YSc4BN6 (P4mm)

This crystal was built from YSc4AlN6 (P4mm; itself made from ScN by substitution) by replacing Al by B.

Method
PBEsol: plane-wave DFT (VASP), gave the structure
MACE-MPA-0: machine-learned potential, relaxed for itself

Computing times, on virtual CPUs of a shared server
Method | k-points | One run
PBEsol (VASP) | 10×10×2 | 4.1 min on 2 CPUs
r2SCAN (VASP) | 10×10×2 | 17 min on 2 CPUs
MACE-MPA-0 | n/a | under 1 s on 1 CPU
One run is the wall time to compute the 12-atom cell from scratch, at fixed geometry with those k-points, plus any analysis of its bands, orbitals and charges, which differs between methods.

A machine-learned potential finds that this structure, once disturbed, distorts and gains at least 365 meV per atom.

Properties
Formation energy (eV/atom): PBEsol gives −1.383, MACE-MPA-0 gives −1.300
Volume per atom (Å³): PBEsol gives 11.37, MACE-MPA-0 gives 11.72

It has no band gap in PBEsol.

Stability
At 0 K, MACE-MPA-0 finds it unstable, with imaginary vibration at the zone centre (down to 541i cm⁻¹).

Structure
The crystal is tetragonal (P4mm). Its primitive cell in POSCAR format:
YSc4BN6
1.0
-3.2239 0 0
0 -3.2239 0
0 0 13.1259
N B Sc Y
6 1 4 1
Direct
0 0 0.1766
0.5 0.5 0.3642
0 0 0.4881
0.5 0.5 0.5965
0 0 0.8377
0.5 0.5 0.01
0.5 0.5 0.4809
0 0 0.0161
0.5 0.5 0.1854
0 0 0.3483
0.5 0.5 0.8521
0 0 0.6441

Y has 6 N at 2.05 to 2.54 Å.